Relaxed structures: Mg4GaSn5

Films of Mg4GaSn5 were cut with (110) or (101) faces. Each has the bulk's composition, and bare surfaces. Indices refer to the conventional cell of the ordered crystal (P4/mmm). On the tetragonal axes of the simpler crystal in which Mg and Ga aren't told apart, (110) is of the type {110} and (101) is of the type {501}. The in-plane lattice was held at the bulk's, and all atoms relaxed.

The (110) surface of Mg4GaSn5 (P4/mmm), 9.4 Å film, relaxed in r2SCAN:
40
Lattice="21.0465 0 0 0 4.7173 0 0 0 20.0821" pbc="T T F"
Sn 2.102 0 6.528
Sn 18.945 0 6.528
Ga 0 2.359 6.493
Sn 6.26 0 6.585
Sn 10.523 0 6.562
Sn 14.787 0 6.585
Mg 4.12 2.359 6.561
Mg 8.395 2.359 6.554
Mg 12.652 2.359 6.554
Mg 16.926 2.359 6.561
Ga 0 0 8.818
Sn 1.953 2.359 8.807
Sn 6.25 2.359 8.806
Sn 10.523 2.359 8.823
Sn 14.797 2.359 8.806
Sn 19.093 2.359 8.807
Mg 4.094 0 8.893
Mg 8.387 0 8.886
Mg 12.66 0 8.886
Mg 16.952 0 8.893
Mg 4.094 2.359 11.19
Mg 8.387 2.359 11.197
Mg 12.66 2.359 11.197
Mg 16.952 2.359 11.19
Sn 1.953 0 11.275
Sn 6.25 0 11.276
Sn 10.523 0 11.26
Sn 14.797 0 11.276
Sn 19.093 0 11.275
Ga 0 2.359 11.264
Mg 4.12 0 13.521
Mg 8.395 0 13.528
Mg 12.652 0 13.528
Mg 16.926 0 13.521
Sn 6.26 2.359 13.497
Sn 10.523 2.359 13.52
Sn 14.787 2.359 13.497
Ga 0 0 13.589
Sn 2.102 2.359 13.554
Sn 18.945 2.359 13.554

The (110) surface of Mg4GaSn5 (P4/mmm), 9.4 Å film, relaxed in PBEsol:
40
Lattice="20.7393 0 0 0 4.7211 0 0 0 20.0821" pbc="T T F"
Sn 2.009 0 6.544
Sn 18.73 0 6.544
Ga 0 2.361 6.535
Mg 4.029 2.361 6.54
Mg 8.264 2.361 6.542
Mg 12.475 2.361 6.542
Mg 16.71 2.361 6.54
Sn 6.159 0 6.615
Sn 10.37 0 6.613
Sn 14.58 0 6.615
Sn 1.92 2.361 8.83
Sn 6.141 2.361 8.82
Sn 10.37 2.361 8.838
Sn 14.598 2.361 8.82
Sn 18.819 2.361 8.83
Ga 0 0 8.86
Mg 4.019 0 8.891
Mg 8.258 0 8.904
Mg 12.482 0 8.904
Mg 16.72 0 8.891
Sn 10.37 0 11.244
Ga 0 2.361 11.222
Mg 4.019 2.361 11.191
Mg 8.258 2.361 11.178
Mg 12.482 2.361 11.178
Mg 16.72 2.361 11.191
Sn 1.92 0 11.253
Sn 6.141 0 11.262
Sn 14.598 0 11.262
Sn 18.819 0 11.253
Ga 0 0 13.547
Mg 4.029 0 13.542
Mg 8.264 0 13.54
Mg 12.475 0 13.54
Mg 16.71 0 13.542
Sn 2.009 2.361 13.538
Sn 6.159 2.361 13.467
Sn 10.37 2.361 13.469
Sn 14.58 2.361 13.467
Sn 18.73 2.361 13.538

The (101) surface of Mg4GaSn5 (P4/mmm), 9.9 Å film, relaxed in r2SCAN:
30
Lattice="21.3091 0 0 0 3.3356 0 0 0 22.2432" pbc="T T F"
Sn 1.669 1.668 6.586
Mg 12.539 0 6.796
Mg 16.919 0 7.394
Sn 5.969 1.668 7.412
Ga 20.874 0 7.679
Sn 10.289 1.668 7.818
Sn 14.603 1.668 8.211
Mg 3.632 0 8.319
Mg 7.947 0 8.957
Sn 18.852 1.668 9.008
Sn 1.266 1.668 9.759
Mg 12.016 0 9.928
Mg 16.107 0 10.549
Sn 5.39 1.668 10.473
Ga 20.232 0 11.122
Sn 9.578 1.668 11.122
Mg 3.048 0 11.694
Sn 13.766 1.668 11.77
Mg 7.14 0 12.315
Sn 17.89 1.668 12.484
Sn 0.303 1.668 13.235
Mg 11.208 0 13.286
Mg 15.524 0 13.924
Sn 4.552 1.668 14.032
Sn 8.866 1.668 14.425
Ga 19.591 0 14.564
Mg 2.236 0 14.849
Sn 13.186 1.668 14.831
Mg 6.617 0 15.447
Sn 17.487 1.668 15.657

The (101) surface of Mg4GaSn5 (P4/mmm), 9.9 Å film, relaxed in PBEsol:
30
Lattice="21.0062 0 0 0 3.3383 0 0 0 22.2432" pbc="T T F"
Sn 1.611 1.669 6.589
Mg 12.289 0 6.759
Mg 16.666 0 7.322
Sn 5.795 1.669 7.437
Ga 20.49 0 7.665
Sn 10.032 1.669 7.835
Sn 14.341 1.669 8.23
Mg 3.486 0 8.412
Mg 7.729 0 9.043
Sn 18.523 1.669 9.056
Sn 1.141 1.669 9.743
Mg 11.847 0 9.866
Mg 15.984 0 10.502
Sn 5.266 1.669 10.537
Ga 19.945 0 11.122
Sn 9.442 1.669 11.122
Mg 2.899 0 11.741
Sn 13.618 1.669 11.706
Mg 7.037 0 12.378
Sn 17.743 1.669 12.5
Mg 11.155 0 13.2
Sn 0.361 1.669 13.187
Mg 15.397 0 13.832
Sn 4.543 1.669 14.013
Sn 8.852 1.669 14.408
Ga 19.4 0 14.578
Sn 13.089 1.669 14.807
Mg 2.217 0 14.921
Mg 6.595 0 15.484
Sn 17.272 1.669 15.654

The (101) surface of Mg4GaSn5 (P4/mmm), 9.9 Å film, relaxed in r2SCAN+rVV10:
30
Lattice="21.1956 0 0 0 3.3225 0 0 0 22.2432" pbc="T T F"
Sn 1.641 1.661 6.598
Mg 12.448 0 6.782
Mg 16.816 0 7.37
Sn 5.916 1.661 7.419
Ga 20.727 0 7.69
Sn 10.203 1.661 7.831
Sn 14.5 1.661 8.229
Mg 3.588 0 8.345
Mg 7.873 0 8.989
Sn 18.719 1.661 9.036
Sn 1.229 1.661 9.761
Mg 11.958 0 9.913
Mg 16.053 0 10.533
Sn 5.345 1.661 10.486
Ga 20.125 0 11.122
Sn 9.527 1.661 11.122
Mg 3.001 0 11.71
Sn 13.709 1.661 11.757
Mg 7.095 0 12.33
Sn 17.824 1.661 12.482
Sn 0.334 1.661 13.207
Mg 11.18 0 13.254
Mg 15.465 0 13.898
Sn 4.553 1.661 14.014
Sn 8.851 1.661 14.413
Ga 19.522 0 14.553
Sn 13.138 1.661 14.824
Mg 2.237 0 14.873
Mg 6.605 0 15.461
Sn 17.413 1.661 15.646
